Relaxed structures: GdBi2O4Cl

In GdBi2O4Cl, one Cl atom in 4 was replaced by S, Se or Te. All runs used one cell of 32 atoms, in which the atoms and the lattice relaxed.

Te substituting for Cl in GdBi2O4Cl (P4/mmm), 1 in 4, spin-polarized, relaxed in PBEsol:
{"group": "I4/mmm", "cell": {"a": 7.745, "c": 18.086}, "sites": [["Bi", "16m", 0.2488, 0.2488, 0.1111], ["Cl", "2b", 0, 0, 0.5], ["Cl", "4c", 0, 0.5, 0], ["Gd", "4d", 0, 0.5, 0.25], ["Gd", "4e", 0, 0, 0.2512], ["O", "16n", 0, 0.2503, 0.3278], ["O", "16n", 0, 0.2506, 0.173], ["Te", "2a", 0, 0, 0]]}
